Na2Li4W3O12 (P-1)

Na2Li4W3O12 was derived from Li2WO4 (R-3) by replacing 33.3% of the Li by Na in an ordered pattern.

r2SCAN: meta-GGA DFT (our DFT code), gave the structure
G0W0@r2SCAN: many-body GW (VASP), at the r2SCAN geometry

Computing times, on virtual CPUs of a shared Intel Xeon server
Method | k-points | One run
r2SCAN (our DFT code) | 3×3×3 | 1.7 min on 4 CPUs
r2SCAN (our DFT code, second run) | 3×3×3 | 64 s on 4 CPUs
HSE06 (our DFT code) | 2×2×2 | 4.3 min on 2 CPUs
PBE0 (our DFT code) | 2×2×2 | 5.2 min on 2 CPUs
G0W0@r2SCAN (VASP) | 1×1×1 | not given
evGW@r2SCAN (VASP) | 1×1×1 | not given
One run is the wall time to compute the 42-atom cell from scratch, at fixed geometry with those k-points, plus any analysis of its bands, orbitals and charges, which differs between methods.

The G0W0@r2SCAN gap is rough, as its basis and k-mesh aren't fully converged. Spin-orbit coupling is left out of the properties listed below, though the crystal holds W. A review of the runs doubts the band gap from G0W0@r2SCAN (VASP) and evGW@r2SCAN (VASP), as the k-mesh, or the interpolation on it, may be too coarse.

Property | Method and value
Band gap (eV) | r2SCAN gives 5.68, G0W0@r2SCAN gives 7.19
Formation energy (eV/atom) | r2SCAN gives −2.367
Volume per atom (Å³) | r2SCAN gives 14.99
Mean static permittivity | r2SCAN gives 4.8

In r2SCAN the gap is direct; the valence edge is mainly O p. evGW@r2SCAN tends to overestimate gaps. The self-consistent evGW@r2SCAN in the program VASP gives a band gap of 7.84 eV. The machine-learned potential MACE-MPA-0 disagrees on the volume per atom, giving 16.05 Å³. Local-orbital PBEsol in the program SIESTA has no result, as its relaxation didn't settle in 14 steps.

At 0 K, r2SCAN finds no imaginary vibration at the zone centre. Its r2SCAN energy of mixing from Li2WO4 and Na2WO4 in the R-3 structure is +11 meV/atom.

Triclinic, P-1 (No. 2), with a = 9.098 Å, b = 9.135 Å, c = 9.311 Å, α = 107.1°, β = 108.1°, γ = 108.2°
Na 2i (0.279, 0.880, 0.117), 2i (0.200, 0.438, 0.604)
Li 2i (0.880, 0.107, 0.278), 2i (0.432, 0.610, 0.197), 2i (0.106, 0.276, 0.868), 2i (0.606, 0.207, 0.439)
O 2i (0.019, 0.974, 0.325), 2i (0.583, 0.292, 0.265), 2i (0.372, 0.050, 0.383), 2i (0.286, 0.618, 0.319), 2i (0.061, 0.418, 0.761), 2i (0.423, 0.733, 0.058), 2i (0.031, 0.342, 0.333), 2i (0.293, 0.019, 0.953), 2i (0.343, 0.369, 0.044), 2i (0.318, 0.261, 0.636), 2i (0.758, 0.092, 0.420), 2i (0.991, 0.329, 0.009)
W 2i (0.063, 0.469, 0.222), 2i (0.234, 0.048, 0.482), 2i (0.450, 0.236, 0.052)